Relaxed structures: TiSi2

The outermost plane of Si on both faces of a (001) film of TiSi2 was replaced by Al, V or W. The film has 12 atoms in its cell. They relaxed, at the in-plane lattice that an earlier step gave it.

A (001) film of TiSi2, about 7 Å thick, with V for the outermost Si, spin-polarized, relaxed in PBEsol (VASP):
12
Lattice="6.9129 0.0016 0 -0.8981 3.4057 0 0 0 18.5377" pbc="T T F"
V 3.162 0.834 6.422
V 0.993 2.083 6.585
Ti 4.737 3.07 6.617
Si 5.942 1.567 8.161
Si 2.786 2.556 8.265
Ti 1.297 0.342 8.557
Ti 4.717 3.065 9.981
Si 3.229 0.851 10.273
Si 0.073 1.84 10.376
Ti 1.278 0.337 11.921
V 5.022 1.324 11.952
V 2.852 2.573 12.116

A (001) film of TiSi2, about 7 Å thick, with W for the outermost Si, relaxed in PBEsol (VASP):
12
Lattice="6.9129 0.0016 0 -0.8981 3.4057 0 0 0 18.5377" pbc="T T F"
W 3.059 0.807 6.294
W 0.796 2.031 6.426
Ti 4.74 3.071 6.558
Si 5.868 1.547 8.203
Si 2.783 2.555 8.195
Ti 1.301 0.343 8.521
Ti 4.713 3.064 10.017
Si 3.232 0.852 10.343
Si 0.147 1.86 10.335
Ti 1.275 0.336 11.98
W 5.219 1.376 12.112
W 2.956 2.601 12.244
